Relaxed structures: B6P3AsSb2

In B6P3AsSb2, one Sb atom in 12 (site 2 of 2) was replaced by Se or Sn. All runs used one cell of 72 atoms, in which the atoms and the lattice relaxed.

B6P3AsSb2 (Cm), relaxed in r2SCAN:
{"group": "Cm", "cell": {"a": 11.25, "b": 3.4, "c": 9.677, "beta": 115.08}, "sites": [["As", "2a", 0.1689, 0, 0.4748], ["B", "2a", 0.0015, 0, 0.9719], ["B", "2a", 0.0085, 0, 0.526], ["B", "2a", 0.1603, 0.5, 0.3508], ["B", "2a", 0.1717, 0.5, 0.8304], ["B", "2a", 0.3131, 0, 0.1423], ["B", "2a", 0.3419, 0, 0.6759], ["P", "2a", 0.0051, 0.5, 0.6373], ["P", "2a", 0.1643, 0, 0.9438], ["P", "2a", 0.3359, 0.5, 0.7878], ["Sb", "2a", 0.331, 0.5, 0.2947], ["Sb", "2a", 0.4979, 0, 0.1145]]}

B6P3AsSb2 (Cm), relaxed in PBEsol:
{"group": "Cm", "cell": {"a": 11.198, "b": 3.385, "c": 9.635, "beta": 115.06}, "sites": [["As", "2a", 0.3311, 0.5, 0.5248], ["B", "2a", 0.158, 0.5, 0.3238], ["B", "2a", 0.1871, 0.5, 0.8579], ["B", "2a", 0.3279, 0, 0.1697], ["B", "2a", 0.3401, 0, 0.649], ["B", "2a", 0.4916, 0.5, 0.4733], ["B", "2a", 0.4985, 0.5, 0.0289], ["P", "2a", 0.1645, 0, 0.2126], ["P", "2a", 0.3356, 0.5, 0.057], ["P", "2a", 0.495, 0, 0.3624], ["Sb", "2a", 0.0019, 0.5, 0.8857], ["Sb", "2a", 0.1687, 0, 0.7048]]}

B6P3AsSb2 (Cm), relaxed in PBE0-1/3:
{"group": "Cm", "cell": {"a": 11.192, "b": 3.38, "c": 9.619, "beta": 115.11}, "sites": [["As", "2a", 0.1689, 0, 0.4746], ["B", "2a", 0.0015, 0, 0.9723], ["B", "2a", 0.0083, 0, 0.5255], ["B", "2a", 0.1602, 0.5, 0.3505], ["B", "2a", 0.1717, 0.5, 0.8305], ["B", "2a", 0.3135, 0, 0.1429], ["B", "2a", 0.3417, 0, 0.6757], ["P", "2a", 0.005, 0.5, 0.6372], ["P", "2a", 0.1644, 0, 0.9437], ["P", "2a", 0.3357, 0.5, 0.7877], ["Sb", "2a", 0.3311, 0.5, 0.2948], ["Sb", "2a", 0.4979, 0, 0.1145]]}

B6P3AsSb2 (Cm), relaxed in HSE06:
{"group": "Cm", "cell": {"a": 11.216, "b": 3.388, "c": 9.642, "beta": 115.1}, "sites": [["As", "2a", 0.1689, 0, 0.4747], ["B", "2a", 0.0015, 0, 0.972], ["B", "2a", 0.0083, 0, 0.5258], ["B", "2a", 0.1602, 0.5, 0.3506], ["B", "2a", 0.1718, 0.5, 0.8304], ["B", "2a", 0.3133, 0, 0.1426], ["B", "2a", 0.3418, 0, 0.6758], ["P", "2a", 0.005, 0.5, 0.6373], ["P", "2a", 0.1644, 0, 0.9436], ["P", "2a", 0.3358, 0.5, 0.7877], ["Sb", "2a", 0.3311, 0.5, 0.2948], ["Sb", "2a", 0.4979, 0, 0.1145]]}

Se substituting for Sb (site 2 of 2) in B6P3AsSb2 (Cm), 1 in 12, spin-polarized, relaxed in r2SCAN:
72
Lattice="0 -10.1612 0 -1.5383 5.0806 -8.7907 11.2053 0 0.0132" pbc="T T T"
Sb 3.575 -5.083 -7.78
Sb 9.179 -3.387 -7.765
Sb 3.575 -1.692 -7.78
Sb 9.155 0.02 -7.758
Sb 3.595 1.694 -7.797
Sb 9.155 3.367 -7.758
B 1.384 -5.083 -7.537
B 6.992 -3.387 -7.526
B 1.384 -1.691 -7.537
B 6.936 0.074 -7.525
B 1.401 1.694 -7.537
B 6.936 3.313 -7.525
Se 6.571 1.694 -6.302
Sb 6.579 -5.107 -6.182
Sb 0.974 -3.387 -6.195
Sb 6.579 -1.667 -6.182
Sb 0.968 0.005 -6.197
Sb 0.968 3.382 -6.197
B 4.544 1.694 -5.762
B 10.02 -6.78 -5.689
B 4.437 -5.078 -5.707
B 10.032 -3.387 -5.69
B 4.437 -1.696 -5.707
B 10.02 0.006 -5.689
As 4.078 -6.785 -4.63
As 9.628 -5.083 -4.6
As 4.034 -3.387 -4.616
As 9.628 -1.692 -4.6
As 4.078 0.011 -4.63
As 9.61 1.694 -4.59
B 2.047 -6.794 -4.183
B 2.028 -3.387 -4.168
B 2.047 0.02 -4.183
B 7.62 -5.087 -4.149
B 7.62 -1.687 -4.149
B 7.66 1.694 -3.985
P 7.127 -6.774 -3.157
P 1.547 -5.088 -3.195
P 7.131 -3.387 -3.181
P 1.547 -1.686 -3.195
P 7.127 0 -3.157
P 1.54 1.694 -3.189
B -0.447 -5.086 -2.854
B -0.447 -1.688 -2.854
B -0.453 -8.468 -2.849
B 5.147 -6.775 -2.839
B 5.145 -3.387 -2.846
B 5.147 0.001 -2.839
P 4.62 -8.468 -1.855
P 10.227 -6.773 -1.851
P 4.619 -5.082 -1.866
P 10.238 -3.387 -1.859
P 4.619 -1.692 -1.866
P 10.227 -0.001 -1.851
B 2.602 -8.468 -1.483
B 8.221 -6.771 -1.468
B 2.612 -5.082 -1.491
B 8.215 -3.387 -1.493
B 2.612 -1.692 -1.491
B 8.221 -0.003 -1.468
P 7.674 -8.468 -0.48
P 2.06 -6.767 -0.486
P 7.662 -5.066 -0.489
P 2.077 -3.387 -0.493
P 7.662 -1.709 -0.489
P 2.06 -0.007 -0.486
B 5.723 -5.084 -0.259
B 0.134 -3.387 -0.251
B 5.723 -1.69 -0.259
B 5.73 -8.468 -0.243
B 0.11 -6.766 -0.24
B 0.11 -0.008 -0.24

Se substituting for Sb (site 2 of 2) in B6P3AsSb2 (Cm), 1 in 12, spin-polarized, relaxed in PBEsol:
72
Lattice="0 -10.1155 0 -1.5283 5.0577 -8.7516 11.1481 0 0.0105" pbc="T T T"
Sb 3.592 1.686 -7.759
Sb 3.563 -5.059 -7.748
Sb 9.138 -3.372 -7.735
Sb 3.563 -1.684 -7.748
Sb 9.113 0.019 -7.727
Sb 9.113 3.352 -7.727
B 1.377 -5.06 -7.507
B 6.956 -3.372 -7.499
B 1.377 -1.684 -7.507
B 6.903 0.078 -7.486
B 1.403 1.686 -7.504
B 6.903 3.294 -7.486
Sb 6.55 -5.081 -6.152
Sb 0.973 -3.372 -6.163
Sb 6.55 -1.662 -6.152
Sb 0.969 0.004 -6.166
Se 6.552 1.686 -6.242
Sb 0.969 3.367 -6.166
B 9.968 -6.748 -5.667
B 4.411 -5.055 -5.681
B 9.978 -3.372 -5.666
B 4.411 -1.689 -5.681
B 9.968 0.004 -5.667
B 4.531 1.686 -5.727
As 4.056 -6.754 -4.606
As 9.578 -5.059 -4.579
As 4.013 -3.372 -4.592
As 9.578 -1.685 -4.579
As 4.056 0.01 -4.606
As 9.56 1.686 -4.576
B 2.034 -6.762 -4.159
B 2.034 0.019 -4.159
B 7.577 -5.061 -4.125
B 2.014 -3.372 -4.143
B 7.577 -1.683 -4.125
B 7.595 1.686 -4.012
P 1.538 -5.065 -3.178
P 7.094 -3.372 -3.163
P 1.538 -1.678 -3.178
P 1.528 1.686 -3.174
P 7.085 -6.74 -3.147
P 7.085 -0.004 -3.147
B -0.455 -8.43 -2.836
B 5.118 -6.743 -2.824
B -0.443 -5.064 -2.839
B 5.12 -3.372 -2.831
B -0.443 -1.68 -2.839
B 5.118 -0.001 -2.824
P 4.592 -8.43 -1.851
P 10.171 -6.743 -1.851
P 4.593 -5.058 -1.861
P 10.186 -3.372 -1.856
P 4.593 -1.686 -1.861
P 10.171 -0.001 -1.851
B 2.589 -8.43 -1.478
B 8.182 -6.743 -1.468
B 2.603 -5.059 -1.485
B 8.18 -3.372 -1.486
B 2.603 -1.685 -1.485
B 8.182 -0.001 -1.468
P 7.636 -8.43 -0.489
P 2.051 -6.736 -0.491
P 7.628 -5.042 -0.492
P 2.073 -3.372 -0.495
P 7.628 -1.701 -0.492
P 2.051 -0.007 -0.491
B 5.702 -8.43 -0.252
B 5.698 -5.061 -0.265
B 0.138 -3.372 -0.254
B 5.698 -1.682 -0.265
B 0.11 -6.735 -0.247
B 0.11 -0.009 -0.247

Se substituting for Sb (site 2 of 2) in B6P3AsSb2 (Cm), 1 in 12, spin-polarized, relaxed in PBE0-1/3:
72
Lattice="0 -10.1105 0 -1.5326 5.0553 -8.7273 11.1505 0 0.0155" pbc="T T T"
Sb 3.556 -5.057 -7.724
Sb 9.134 -3.37 -7.708
Sb 3.556 -1.683 -7.724
Sb 9.109 0.02 -7.7
Sb 3.574 1.685 -7.739
Sb 9.109 3.35 -7.7
B 1.378 -5.058 -7.477
B 6.96 -3.37 -7.466
B 1.378 -1.682 -7.477
B 6.904 0.077 -7.463
B 1.394 1.685 -7.477
B 6.904 3.293 -7.463
Se 6.534 1.685 -6.262
Sb 0.961 0.005 -6.15
Sb 0.961 3.365 -6.15
Sb 6.545 -5.081 -6.136
Sb 0.967 -3.37 -6.149
Sb 6.545 -1.659 -6.136
B 4.414 -5.053 -5.668
B 4.414 -1.687 -5.668
B 4.527 1.685 -5.724
B 9.97 -6.747 -5.648
B 9.982 -3.37 -5.649
B 9.97 0.006 -5.648
As 4.057 -6.752 -4.597
As 9.579 -5.057 -4.566
As 4.012 -3.37 -4.583
As 9.579 -1.683 -4.566
As 4.057 0.011 -4.597
As 9.562 1.685 -4.554
B 2.036 -6.76 -4.155
B 2.036 0.02 -4.155
B 7.58 -5.062 -4.12
B 2.015 -3.37 -4.141
B 7.58 -1.678 -4.12
B 7.628 1.685 -3.944
P 1.538 -5.063 -3.173
P 7.095 -3.37 -3.159
P 1.538 -1.678 -3.173
P 1.533 1.685 -3.166
P 7.091 -6.74 -3.13
P 7.091 0 -3.13
B -0.451 -8.425 -2.829
B 5.119 -6.742 -2.817
B -0.447 -5.061 -2.835
B 5.117 -3.37 -2.826
B -0.447 -1.68 -2.835
B 5.119 0.001 -2.817
P 4.594 -5.057 -1.853
P 4.594 -1.683 -1.853
P 4.596 -8.425 -1.841
P 10.176 -6.739 -1.838
P 10.186 -3.37 -1.845
P 10.176 -0.001 -1.838
B 2.59 -8.425 -1.47
B 8.18 -6.737 -1.454
B 2.599 -5.056 -1.479
B 8.176 -3.37 -1.479
B 2.599 -1.684 -1.479
B 8.18 -0.003 -1.454
P 7.637 -8.425 -0.478
P 2.05 -6.733 -0.483
P 7.626 -5.038 -0.486
P 2.067 -3.37 -0.49
P 7.626 -1.702 -0.486
P 2.05 -0.007 -0.483
B 5.695 -5.058 -0.251
B 5.695 -1.682 -0.251
B 5.701 -8.425 -0.236
B 0.109 -6.731 -0.235
B 0.131 -3.37 -0.245
B 0.109 -0.009 -0.235

Se substituting for Sb (site 2 of 2) in B6P3AsSb2 (Cm), 1 in 12, spin-polarized, relaxed in HSE06:
72
Lattice="0 -10.1338 0 -1.535 5.0669 -8.7485 11.173 0 0.0146" pbc="T T T"
Sb 3.585 1.689 -7.758
Sb 3.564 -5.069 -7.744
Sb 9.153 -3.378 -7.728
Sb 3.564 -1.687 -7.744
Sb 9.129 0.02 -7.72
Sb 9.129 3.358 -7.72
B 1.381 -5.069 -7.497
B 6.973 -3.378 -7.488
B 1.381 -1.687 -7.497
B 6.918 0.077 -7.481
B 1.398 1.689 -7.497
B 6.918 3.301 -7.481
Se 6.55 1.689 -6.268
Sb 6.559 -5.092 -6.151
Sb 0.97 -3.378 -6.164
Sb 6.559 -1.664 -6.151
Sb 0.965 0.005 -6.166
Sb 0.965 3.373 -6.166
B 9.991 -6.762 -5.662
B 4.422 -5.064 -5.681
B 10.002 -3.378 -5.663
B 4.422 -1.692 -5.681
B 9.991 0.006 -5.662
B 4.535 1.689 -5.735
As 4.065 -6.767 -4.607
As 9.598 -5.069 -4.577
As 4.02 -3.378 -4.593
As 9.598 -1.687 -4.577
As 4.065 0.011 -4.607
As 9.583 1.689 -4.567
B 2.039 -6.775 -4.163
B 2.039 0.019 -4.163
B 7.595 -5.073 -4.129
B 2.019 -3.378 -4.149
B 7.595 -1.683 -4.129
B 7.638 1.689 -3.966
P 1.541 -5.074 -3.18
P 7.109 -3.378 -3.166
P 1.541 -1.682 -3.18
P 1.535 1.689 -3.173
P 7.104 -6.756 -3.14
P 7.104 0 -3.14
B -0.452 -8.445 -2.835
B 5.129 -6.757 -2.824
B -0.447 -5.072 -2.84
B 5.129 -3.378 -2.832
B -0.447 -1.683 -2.84
B 5.129 0.001 -2.824
P 4.604 -5.069 -1.858
P 10.207 -3.378 -1.85
P 4.604 -1.687 -1.858
P 4.605 -8.445 -1.846
P 10.196 -6.755 -1.843
P 10.196 -0.001 -1.843
B 2.595 -8.445 -1.474
B 8.198 -6.754 -1.46
B 2.605 -5.068 -1.483
B 8.193 -3.378 -1.483
B 2.605 -1.688 -1.483
B 8.198 -0.002 -1.46
P 7.653 -8.445 -0.482
P 2.055 -6.749 -0.485
P 7.642 -5.05 -0.487
P 2.072 -3.378 -0.492
P 7.642 -1.706 -0.487
P 2.055 -0.007 -0.485
B 5.708 -5.07 -0.255
B 5.708 -1.686 -0.255
B 5.714 -8.445 -0.24
B 0.109 -6.747 -0.238
B 0.133 -3.378 -0.248
B 0.109 -0.009 -0.238

Sn substituting for Sb (site 2 of 2) in B6P3AsSb2 (Cm), 1 in 12, relaxed in r2SCAN:
72
Lattice="0 -10.1421 0 -1.522 5.0711 -8.7965 11.2608 0 -0.0175" pbc="T T T"
Sb 3.613 -5.074 -7.785
Sb 9.238 -3.381 -7.798
Sb 3.613 -1.687 -7.785
Sb 9.231 0.001 -7.798
Sb 3.62 1.69 -7.769
Sb 9.231 3.379 -7.798
B 1.422 -5.073 -7.557
B 7.048 -3.381 -7.564
B 1.422 -1.689 -7.557
B 7.058 0.007 -7.594
B 1.423 1.69 -7.563
B 7.058 3.374 -7.594
Sb 6.622 -5.096 -6.21
Sb 0.991 -3.381 -6.199
Sb 6.622 -1.665 -6.21
Sb 0.99 0.003 -6.197
Sn 6.622 1.69 -6.178
Sb 0.99 3.377 -6.197
B 10.1 -6.765 -5.727
B 4.471 -5.077 -5.713
B 10.101 -3.381 -5.727
B 4.471 -1.685 -5.713
B 10.1 0.004 -5.727
B 4.457 1.69 -5.706
As 4.052 -6.77 -4.622
As 9.688 -5.073 -4.634
As 4.062 -3.381 -4.625
As 9.688 -1.688 -4.634
As 4.052 0.009 -4.622
As 9.68 1.69 -4.625
B 2.043 -6.756 -4.166
B 7.674 -5.078 -4.182
B 2.046 -3.381 -4.172
B 7.674 -1.683 -4.182
B 2.043 -0.006 -4.166
B 7.675 1.69 -4.176
P 7.185 -6.774 -3.202
P 1.543 -5.07 -3.19
P 7.178 -3.381 -3.209
P 1.543 -1.692 -3.19
P 7.185 0.012 -3.202
P 1.548 1.69 -3.189
B -0.442 -8.452 -2.855
B 5.187 -6.761 -2.863
B -0.449 -5.069 -2.852
B 5.185 -3.381 -2.862
B -0.449 -1.693 -2.852
B 5.187 0 -2.863
P 4.657 -8.452 -1.875
P 10.283 -6.762 -1.883
P 4.655 -5.071 -1.873
P 10.278 -3.381 -1.884
P 4.655 -1.69 -1.873
P 10.283 0 -1.883
B 2.639 -8.452 -1.501
B 8.256 -6.756 -1.514
B 2.632 -5.07 -1.5
B 8.258 -3.381 -1.516
B 2.632 -1.692 -1.5
B 8.256 -0.006 -1.514
P 7.713 -8.452 -0.511
P 2.085 -6.763 -0.501
P 7.716 -5.074 -0.515
P 2.079 -3.381 -0.5
P 7.716 -1.687 -0.515
P 2.085 0.001 -0.501
B 5.767 -8.452 -0.264
B 0.14 -6.76 -0.257
B 5.768 -5.066 -0.265
B 0.134 -3.381 -0.258
B 5.768 -1.695 -0.265
B 0.14 -0.001 -0.257

Sn substituting for Sb (site 2 of 2) in B6P3AsSb2 (Cm), 1 in 12, relaxed in PBEsol:
72
Lattice="0 -10.0937 0 -1.5159 5.0469 -8.7619 11.2093 0 -0.0163" pbc="T T T"
Sb 3.599 -5.05 -7.755
Sb 9.198 -3.365 -7.768
Sb 3.599 -1.679 -7.755
Sb 9.192 0.001 -7.767
Sb 9.192 3.363 -7.767
Sb 3.605 1.682 -7.739
B 7.023 0.008 -7.566
B 7.023 3.357 -7.566
B 1.414 -5.049 -7.53
B 7.014 -3.365 -7.536
B 1.414 -1.68 -7.53
B 1.414 1.682 -7.536
Sb 6.593 -5.072 -6.18
Sb 0.989 -3.365 -6.17
Sb 6.593 -1.657 -6.18
Sb 0.988 0.004 -6.168
Sb 0.988 3.361 -6.168
Sn 6.593 1.682 -6.148
B 10.05 -6.733 -5.703
B 4.447 -5.053 -5.69
B 10.05 -3.365 -5.702
B 4.447 -1.677 -5.69
B 10.05 0.004 -5.703
B 4.431 1.682 -5.682
As 4.032 -6.738 -4.6
As 9.642 -5.049 -4.611
As 4.041 -3.365 -4.603
As 9.642 -1.68 -4.611
As 4.032 0.008 -4.6
As 9.634 1.682 -4.603
B 7.635 -5.054 -4.159
B 7.635 -1.675 -4.159
B 7.636 1.682 -4.151
B 2.028 -6.724 -4.143
B 2.032 -3.365 -4.149
B 2.028 -0.006 -4.143
P 7.149 -6.741 -3.186
P 1.533 -5.045 -3.174
P 7.142 -3.365 -3.193
P 1.533 -1.684 -3.174
P 7.149 0.012 -3.186
P 1.538 1.682 -3.173
B -0.44 -8.411 -2.841
B 5.164 -6.729 -2.849
B -0.448 -5.045 -2.838
B 5.161 -3.365 -2.848
B -0.448 -1.685 -2.838
B 5.164 0 -2.849
P 4.633 -8.411 -1.87
P 10.233 -6.73 -1.877
P 4.631 -5.047 -1.869
P 10.228 -3.365 -1.878
P 4.631 -1.682 -1.869
P 10.233 0 -1.877
B 2.631 -8.411 -1.496
B 8.223 -6.724 -1.508
B 2.624 -5.046 -1.495
B 8.224 -3.365 -1.511
B 2.624 -1.684 -1.495
B 8.223 -0.005 -1.508
P 7.681 -8.411 -0.514
P 2.079 -6.73 -0.505
P 7.684 -5.05 -0.519
P 2.073 -3.365 -0.505
P 7.684 -1.679 -0.519
P 2.079 0.001 -0.505
B 5.744 -8.411 -0.269
B 0.143 -6.728 -0.262
B 5.745 -5.042 -0.27
B 0.136 -3.365 -0.264
B 5.745 -1.687 -0.27
B 0.143 -0.001 -0.262

Sn substituting for Sb (site 2 of 2) in B6P3AsSb2 (Cm), 1 in 12, relaxed in HSE06:
72
Lattice="0 -10.1135 0 -1.5187 5.0567 -8.7586 11.2258 0 -0.0155" pbc="T T T"
Sb 3.602 -5.06 -7.758
Sb 9.211 -3.371 -7.76
Sb 3.602 -1.683 -7.758
Sb 9.205 0.002 -7.76
Sb 9.205 3.369 -7.76
Sb 3.607 1.686 -7.743
B 7.041 0.006 -7.567
B 7.041 3.366 -7.567
B 1.417 -5.058 -7.516
B 7.03 -3.371 -7.532
B 1.417 -1.684 -7.516
B 1.416 1.686 -7.522
Sb 6.598 -5.084 -6.174
Sb 0.991 -3.371 -6.176
Sb 6.598 -1.659 -6.174
Sb 0.99 0.003 -6.174
Sb 0.99 3.368 -6.174
Sn 6.597 1.686 -6.139
B 10.071 -6.746 -5.7
B 4.453 -5.063 -5.693
B 10.071 -3.371 -5.7
B 4.453 -1.68 -5.693
B 10.071 0.003 -5.7
B 4.436 1.686 -5.686
As 4.037 -6.751 -4.602
As 9.658 -5.059 -4.613
As 4.047 -3.371 -4.606
As 9.658 -1.683 -4.613
As 4.037 0.008 -4.602
As 9.651 1.686 -4.604
B 2.032 -6.737 -4.151
B 7.649 -5.064 -4.162
B 2.035 -3.371 -4.156
B 7.649 -1.678 -4.162
B 2.032 -0.005 -4.151
B 7.653 1.686 -4.151
P 7.16 -6.754 -3.184
P 1.538 -5.055 -3.177
P 7.153 -3.371 -3.194
P 1.538 -1.687 -3.177
P 7.16 0.011 -3.184
P 1.543 1.686 -3.175
B -0.441 -8.428 -2.841
B 5.167 -6.742 -2.849
B -0.449 -5.055 -2.839
B 5.165 -3.371 -2.849
B -0.449 -1.688 -2.839
B 5.167 0 -2.849
P 4.642 -8.428 -1.867
P 10.249 -6.742 -1.873
P 4.64 -5.057 -1.866
P 10.245 -3.371 -1.875
P 4.64 -1.685 -1.866
P 10.249 0 -1.873
B 2.631 -8.428 -1.493
B 8.232 -6.738 -1.504
B 2.625 -5.055 -1.493
B 8.232 -3.371 -1.509
B 2.625 -1.687 -1.493
B 8.232 -0.005 -1.504
P 7.686 -8.428 -0.508
P 2.083 -6.743 -0.498
P 7.688 -5.059 -0.515
P 2.077 -3.371 -0.498
P 7.688 -1.684 -0.515
P 2.083 0.001 -0.498
B 5.745 -8.428 -0.255
B 0.142 -6.742 -0.256
B 5.746 -5.052 -0.257
B 0.136 -3.371 -0.259
B 5.746 -1.69 -0.257
B 0.142 0 -0.256
